Relaxed structures: CsPbBr3

Biaxial strain was applied to CsPbBr3 in the (001) plane. Positive strain is tensile. The atoms and the rest of the lattice relaxed, so that the only stress is the imposed one.

CsPbBr3 (Pnma), -2.4% biaxial strain in the (001) plane, relaxed in PBEsol (Quantum ESPRESSO):
{"group": "Pnma", "cell": {"a": 9.445, "b": 4.433, "c": 17.015}, "sites": [["Br", "4c", 0.0379, 0.25, 0.8872], ["Br", "4c", 0.1575, 0.25, 0.4991], ["Br", "4c", 0.2002, 0.75, 0.711], ["Cs", "4c", 0.0871, 0.75, 0.3281], ["Pb", "4c", 0.1624, 0.25, 0.0614]]}

CsPbBr3 (Pnma), -1.2% biaxial strain in the (001) plane, relaxed in PBEsol (Quantum ESPRESSO):
{"group": "Pnma", "cell": {"a": 9.561, "b": 4.488, "c": 16.828}, "sites": [["Br", "4c", 0.0337, 0.25, 0.8875], ["Br", "4c", 0.1591, 0.25, 0.4989], ["Br", "4c", 0.1985, 0.75, 0.7121], ["Cs", "4c", 0.0871, 0.75, 0.3277], ["Pb", "4c", 0.1636, 0.25, 0.0615]]}

CsPbBr3 (Pnma), +1.2% biaxial strain in the (001) plane, relaxed in PBEsol (Quantum ESPRESSO):
{"group": "Pnma", "cell": {"a": 9.793, "b": 4.597, "c": 16.479}, "sites": [["Br", "4c", 0.0249, 0.25, 0.8881], ["Br", "4c", 0.1631, 0.25, 0.4985], ["Br", "4c", 0.1987, 0.75, 0.7146], ["Cs", "4c", 0.0834, 0.75, 0.3275], ["Pb", "4c", 0.1651, 0.25, 0.0614]]}

CsPbBr3 (Pnma), +2.4% biaxial strain in the (001) plane, relaxed in PBEsol (Quantum ESPRESSO):
{"group": "Pnma", "cell": {"a": 9.91, "b": 4.651, "c": 16.318}, "sites": [["Br", "4c", 0.0201, 0.25, 0.8886], ["Br", "4c", 0.1649, 0.25, 0.4979], ["Br", "4c", 0.2003, 0.75, 0.7159], ["Cs", "4c", 0.0801, 0.75, 0.3275], ["Pb", "4c", 0.1658, 0.25, 0.061]]}

CsPbBr3 (Pnma), +2.4% biaxial strain in the (001) plane, other dimensions held, relaxed in PBEsol (Quantum ESPRESSO):
{"group": "Pnma", "cell": {"a": 9.91, "b": 4.651, "c": 16.645}, "sites": [["Br", "4c", 0.0208, 0.25, 0.8901], ["Br", "4c", 0.165, 0.25, 0.4981], ["Br", "4c", 0.2022, 0.75, 0.713], ["Cs", "4c", 0.0802, 0.75, 0.3267], ["Pb", "4c", 0.1658, 0.25, 0.0601]]}
